Relaxed structures: AlSeI

In AlSeI, one Se atom in 12 was replaced by P, As or Bi. All runs used one cell of 36 atoms, in which the atoms and the lattice relaxed.

AlSeI (C2/m), relaxed in r2SCAN+D3(BJ):
{"group": "C2/m", "cell": {"a": 14.964, "b": 3.912, "c": 7.129, "beta": 111.72}, "sites": [["Al", "4i", 0.1788, 0, 0.053], ["I", "4i", 0.1083, 0, 0.3171], ["Se", "4i", 0.1454, 0.5, 0.8311]]}

AlSeI (C2/m), relaxed in rVV10:
{"group": "C2/m", "cell": {"a": 14.999, "b": 3.956, "c": 7.091, "beta": 113.39}, "sites": [["Al", "4i", 0.1776, 0, 0.0535], ["I", "4i", 0.1085, 0, 0.3235], ["Se", "4i", 0.1421, 0.5, 0.823]]}

P substituting for Se in AlSeI (C2/m), 1 in 12, relaxed in r2SCAN+D3(BJ):
36
Lattice="5.4843 -5.7795 5.9584 -5.4843 -5.7795 -5.9584 9.5325 -5.7795 -7.8328" pbc="T T T"
I 5.013 -11.559 -11.884
I 0.964 -7.717 -8.834
Se 4.529 -9.632 -8.374
Al 6.929 -13.487 -7.864
Al 6.929 -9.631 -7.864
Al 4.618 -11.559 -6.885
Al 4.613 -7.707 -6.88
Al -0.567 -7.56 -6.818
Se 7.013 -15.411 -6.37
Se 7.015 -11.559 -6.372
Se 7.013 -7.707 -6.37
I 10.579 -13.483 -5.913
I 10.579 -9.635 -5.913
Al -2.745 -5.779 -5.86
Se -0.473 -9.63 -5.441
P -0.476 -5.779 -5.348
I 3.076 -11.559 -4.943
I 3.077 -7.705 -4.936
I 6.448 -9.622 -2.876
I 6.47 -5.779 -2.898
Se 10.015 -11.559 -2.412
Se 10.013 -7.707 -2.416
I -1.074 -7.697 -1.981
I -1.074 -3.862 -1.981
Al 12.417 -11.559 -1.902
Se 2.504 -9.649 -1.46
Se 2.516 -5.779 -1.485
Se 2.504 -1.91 -1.46
Al 4.918 -9.778 -0.859
Al 10.097 -9.631 -0.921
Al 4.905 -5.779 -0.942
Al 2.633 -7.73 -0.021
Al 2.633 -3.829 -0.021
Se 5.011 -7.709 0.517
I 8.562 -9.633 1.022
I 4.403 -5.779 3.973

P substituting for Se in AlSeI (C2/m), 1 in 12, relaxed in rVV10:
36
Lattice="5.3832 -5.843 5.7841 -5.3832 -5.843 -5.7841 9.6431 -5.843 -7.8672" pbc="T T T"
I 5.189 -11.686 -11.743
I 1.117 -7.803 -8.756
Se 4.623 -9.737 -8.379
Al 7.065 -13.635 -7.858
Al 7.065 -9.737 -7.858
Al 4.698 -11.686 -6.857
Al 4.692 -7.792 -6.852
Al -0.432 -7.639 -6.704
Se 7.133 -15.58 -6.33
Se 7.136 -11.686 -6.332
Se 7.133 -7.792 -6.33
I 10.639 -13.631 -5.959
I 10.639 -9.741 -5.959
Al -2.653 -5.843 -5.714
Se -0.361 -9.738 -5.3
P -0.352 -5.843 -5.207
I 3.132 -11.686 -4.884
I 3.136 -7.791 -4.876
I 6.501 -9.726 -2.972
I 6.52 -5.843 -2.995
Se 10.008 -11.686 -2.591
Se 10.007 -7.792 -2.595
Al 12.452 -11.686 -2.07
I -1.028 -7.781 -1.972
I -1.028 -3.905 -1.972
Se 2.498 -5.843 -1.565
Se 2.493 -9.76 -1.529
Se 2.493 -1.926 -1.529
Al 10.075 -9.737 -1.068
Al 4.93 -5.843 -1.011
Al 4.951 -9.89 -0.92
Al 2.605 -7.814 -0.065
Al 2.605 -3.872 -0.065
Se 5.023 -7.791 0.485
I 8.519 -9.738 0.909
I 4.352 -5.843 3.811

As substituting for Se in AlSeI (C2/m), 1 in 12, spin-polarized, relaxed in r2SCAN+D3(BJ):
36
Lattice="5.4935 -5.788 5.9718 -5.4935 -5.788 -5.9718 9.545 -5.788 -7.8471" pbc="T T T"
I 4.982 -11.576 -11.915
I 0.96 -7.734 -8.864
Se 4.535 -9.646 -8.386
Al 6.935 -13.506 -7.874
Al 6.935 -9.646 -7.874
Al 4.622 -11.576 -6.898
Al 4.622 -7.718 -6.895
Al -0.567 -7.593 -6.843
Se 7.02 -15.436 -6.387
Se 7.019 -11.576 -6.383
Se 7.02 -7.716 -6.387
I 10.597 -13.504 -5.932
I 10.597 -9.648 -5.932
Al -2.763 -5.788 -5.854
Se -0.481 -9.657 -5.465
As -0.412 -5.788 -5.258
I 3.075 -11.576 -4.961
I 3.094 -7.721 -4.946
I 6.454 -9.63 -2.892
I 6.476 -5.788 -2.909
Se 10.03 -11.576 -2.411
Se 10.029 -7.718 -2.415
I -1.077 -7.714 -1.971
I -1.077 -3.862 -1.971
Al 12.435 -11.576 -1.908
Se 2.51 -9.671 -1.459
Se 2.512 -5.788 -1.497
Se 2.51 -1.905 -1.459
Al 4.902 -5.788 -0.96
Al 4.927 -9.771 -0.871
Al 10.115 -9.646 -0.923
Al 2.634 -7.74 -0.03
Al 2.634 -3.836 -0.03
Se 5.013 -7.707 0.507
I 8.588 -9.643 1.026
I 4.405 -5.788 3.98

As substituting for Se in AlSeI (C2/m), 1 in 12, spin-polarized, relaxed in rVV10:
36
Lattice="5.4029 -5.8543 5.8102 -5.4029 -5.8543 -5.8102 9.6455 -5.8543 -7.8719" pbc="T T T"
I 5.138 -11.709 -11.769
I 1.105 -7.825 -8.8
Se 4.616 -9.757 -8.385
Al 7.056 -13.661 -7.864
Al 7.056 -9.756 -7.864
Al 4.693 -11.709 -6.863
Al 4.691 -7.806 -6.862
Al -0.445 -7.68 -6.748
Se 7.131 -15.614 -6.346
Se 7.131 -11.709 -6.342
Se 7.131 -7.803 -6.346
I 10.649 -13.658 -5.959
I 10.649 -9.759 -5.959
Al -2.684 -5.854 -5.715
Se -0.373 -9.767 -5.332
As -0.288 -5.854 -5.123
I 3.125 -11.709 -4.892
I 3.145 -7.812 -4.879
I 6.508 -9.738 -2.99
I 6.523 -5.854 -2.999
Se 10.019 -11.709 -2.574
Se 10.019 -7.806 -2.575
Al 12.467 -11.709 -2.062
I -1.034 -7.804 -1.968
I -1.034 -3.904 -1.968
Se 2.496 -5.854 -1.56
Se 2.494 -9.783 -1.523
Se 2.494 -1.925 -1.523
Al 10.094 -9.757 -1.052
Al 4.928 -5.854 -1.019
Al 4.958 -9.883 -0.938
Al 2.609 -7.83 -0.062
Al 2.609 -3.879 -0.062
Se 5.03 -7.796 0.478
I 8.548 -9.751 0.931
I 4.362 -5.854 3.822

Bi substituting for Se in AlSeI (C2/m), 1 in 12, spin-polarized, relaxed in r2SCAN+D3(BJ):
36
Lattice="5.5388 -5.9146 6.0386 -5.5388 -5.9146 -6.0386 9.4213 -5.9146 -7.7477" pbc="T T T"
I 5.065 -11.829 -11.874
I 0.904 -7.901 -8.82
Se 4.451 -9.859 -8.311
Al 6.838 -13.797 -7.777
Al 6.838 -9.862 -7.777
Al -0.685 -7.951 -6.889
Al 4.538 -7.884 -6.859
Al 4.503 -11.829 -6.844
Se 6.929 -15.782 -6.343
Se 6.897 -11.829 -6.316
Se 6.929 -7.876 -6.343
Al -2.854 -5.915 -6.122
I 10.391 -13.803 -5.8
I 10.391 -9.855 -5.8
Se -0.647 -9.94 -5.479
Bi -0.166 -5.915 -5.086
I 2.925 -11.829 -4.939
I 3.05 -7.916 -4.88
I 6.422 -5.915 -2.85
I 6.443 -9.843 -2.781
Se 9.981 -11.829 -2.275
Se 9.989 -7.885 -2.272
I -1.034 -7.91 -1.967
I -1.034 -3.919 -1.967
Al 12.382 -11.829 -1.778
Se 2.478 -9.825 -1.487
Se 2.424 -5.915 -1.474
Se 2.478 -2.004 -1.487
Al 4.823 -5.915 -0.955
Al 4.854 -9.793 -0.851
Al 10.077 -9.86 -0.82
Al 2.513 -7.874 0.005
Al 2.513 -3.955 0.005
Se 4.892 -7.804 0.56
I 8.588 -9.828 1.158
I 4.5 -5.915 4.037

Bi substituting for Se in AlSeI (C2/m), 1 in 12, spin-polarized, relaxed in rVV10:
36
Lattice="5.4346 -5.9833 5.8624 -5.4346 -5.9833 -5.8624 9.5189 -5.9833 -7.7738" pbc="T T T"
I 5.132 -11.967 -11.725
I 1.048 -7.997 -8.771
Se 4.522 -9.978 -8.312
Al 6.95 -13.956 -7.771
Al 6.95 -9.978 -7.771
Al 4.57 -11.967 -6.805
Al -0.537 -8.023 -6.779
Al 4.6 -7.976 -6.834
Se 7.03 -15.964 -6.304
Se 7.008 -11.967 -6.278
Se 7.03 -7.969 -6.304
Al -2.797 -5.983 -5.937
I 10.462 -13.962 -5.821
I 10.462 -9.971 -5.821
Se -0.498 -10.05 -5.345
I 2.99 -11.967 -4.852
Bi -0.038 -5.983 -4.917
I 3.096 -8.016 -4.816
I 6.478 -5.983 -2.954
I 6.483 -9.953 -2.909
Se 9.953 -11.967 -2.457
Se 9.957 -7.972 -2.449
I -1 -8.015 -1.971
I -1 -3.952 -1.971
Al 12.4 -11.967 -1.948
Se 2.467 -9.948 -1.532
Se 2.424 -5.983 -1.527
Se 2.467 -2.019 -1.532
Al 10.035 -9.974 -0.972
Al 4.867 -5.983 -1.016
Al 4.897 -9.927 -0.916
Al 2.514 -7.968 -0.018
Al 2.514 -3.998 -0.018
Se 4.937 -7.9 0.518
I 8.53 -9.934 1.046
I 4.437 -5.983 3.859
